Relaxed structures: Au9InSn2

Biaxial strain was applied to Au9InSn2 in the (001) plane. Positive strain is tensile. Indices refer to the conventional cell of the ordered crystal (P2). The atoms and the rest of the lattice relaxed, so that the only stress is the imposed one.

Au9InSn2 (P2), +1.2% biaxial strain in the (001) plane, relaxed in r2SCAN (VASP):
{"group": "P2", "cell": {"a": 5.789, "b": 5.25, "c": 7.53, "beta": 95.24}, "sites": [["Au", "1c", 0.5, 0.8307, 0], ["Au", "2e", 0.1609, 0.5017, 0.1715], ["Au", "2e", 0.1636, 0.8242, 0.6656], ["Au", "2e", 0.3365, 0.3368, 0.838], ["Au", "2e", 0.3432, 0.0102, 0.3282], ["In", "1b", 0, 0.2995, 0.5], ["Sn", "1a", 0, 0.9983, 0], ["Sn", "1d", 0.5, 0.5258, 0.5]]}

Au9InSn2 (P2), +1.2% biaxial strain in the (001) plane, relaxed in PBEsol (VASP):
{"group": "P2", "cell": {"a": 5.722, "b": 5.219, "c": 7.44, "beta": 95.84}, "sites": [["Au", "1c", 0.5, 0.8297, 0], ["Au", "2e", 0.1594, 0.502, 0.1708], ["Au", "2e", 0.1631, 0.8251, 0.666], ["Au", "2e", 0.3386, 0.3376, 0.8376], ["Au", "2e", 0.3441, 0.008, 0.3281], ["In", "1b", 0, 0.2997, 0.5], ["Sn", "1a", 0, 0.0013, 0], ["Sn", "1d", 0.5, 0.524, 0.5]]}

Au9InSn2 (P2), +2.4% biaxial strain in the (001) plane, relaxed in r2SCAN (VASP):
{"group": "P2", "cell": {"a": 5.858, "b": 5.312, "c": 7.396, "beta": 96.52}, "sites": [["Au", "1c", 0.5, 0.8357, 0], ["Au", "2e", 0.1597, 0.4984, 0.1714], ["Au", "2e", 0.1635, 0.8233, 0.6674], ["Au", "2e", 0.3396, 0.3401, 0.8352], ["Au", "2e", 0.3416, 0.0075, 0.3291], ["In", "1b", 0, 0.2957, 0.5], ["Sn", "1a", 0, 0.0011, 0], ["Sn", "1d", 0.5, 0.5288, 0.5]]}

Au9InSn2 (P2), +2.4% biaxial strain in the (001) plane, relaxed in PBEsol (VASP):
{"group": "P2", "cell": {"a": 5.79, "b": 5.281, "c": 7.316, "beta": 96.56}, "sites": [["Au", "1c", 0.5, 0.8282, 0], ["Au", "2e", 0.1591, 0.503, 0.1716], ["Au", "2e", 0.1641, 0.8236, 0.6666], ["Au", "2e", 0.3388, 0.337, 0.8366], ["Au", "2e", 0.3433, 0.009, 0.3282], ["In", "1b", 0, 0.2961, 0.5], ["Sn", "1a", 0, 0.0039, 0], ["Sn", "1d", 0.5, 0.5266, 0.5]]}

Au9InSn2 (P2), +3.6% biaxial strain in the (001) plane, relaxed in r2SCAN (VASP):
{"group": "P2", "cell": {"a": 5.927, "b": 5.374, "c": 7.288, "beta": 97.2}, "sites": [["Au", "1c", 0.5, 0.8416, 0], ["Au", "2e", 0.1593, 0.4935, 0.1714], ["Au", "2e", 0.162, 0.8223, 0.6703], ["Au", "2e", 0.3392, 0.0046, 0.3306], ["Au", "2e", 0.3433, 0.3438, 0.8323], ["In", "1b", 0, 0.2924, 0.5], ["Sn", "1a", 0, 0.0038, 0], ["Sn", "1d", 0.5, 0.5338, 0.5]]}

Au9InSn2 (P2), +3.6% biaxial strain in the (001) plane, relaxed in PBEsol (VASP):
{"group": "P2", "cell": {"a": 5.858, "b": 5.343, "c": 7.196, "beta": 96.65}, "sites": [["Au", "1c", 0.5, 0.8234, 0], ["Au", "2e", 0.1589, 0.5044, 0.1719], ["Au", "2e", 0.164, 0.8223, 0.6677], ["Au", "2e", 0.3393, 0.3349, 0.8354], ["Au", "2e", 0.3428, 0.0107, 0.3288], ["In", "1b", 0, 0.2933, 0.5], ["Sn", "1a", 0, 0.0077, 0], ["Sn", "1d", 0.5, 0.5309, 0.5]]}

Au9InSn2 (P2), +3.6% biaxial strain in the (001) plane, other dimensions held, relaxed in r2SCAN (VASP):
{"group": "P2", "cell": {"a": 5.926, "b": 5.374, "c": 7.667, "beta": 94.61}, "sites": [["Au", "1c", 0.5, 0.8473, 0], ["Au", "2e", 0.1553, 0.4928, 0.1753], ["Au", "2e", 0.1622, 0.8166, 0.6674], ["Au", "2e", 0.3443, 0.3522, 0.8429], ["Au", "2e", 0.351, 0.01, 0.3277], ["In", "1b", 0, 0.2796, 0.5], ["Sn", "1a", 0, 0.9959, 0], ["Sn", "1d", 0.5, 0.534, 0.5]]}

Au9InSn2 (P2), +3.6% biaxial strain in the (001) plane, other dimensions held, relaxed in PBEsol (VASP):
{"group": "P2", "cell": {"a": 5.858, "b": 5.343, "c": 7.57, "beta": 95.36}, "sites": [["Au", "1c", 0.5, 0.8344, 0], ["Au", "2e", 0.1555, 0.5, 0.1724], ["Au", "2e", 0.1629, 0.8206, 0.6661], ["Au", "2e", 0.3426, 0.3455, 0.8409], ["Au", "2e", 0.3503, 0.0087, 0.3262], ["In", "1b", 0, 0.2857, 0.5], ["Sn", "1a", 0, 0.0015, 0], ["Sn", "1d", 0.5, 0.529, 0.5]]}
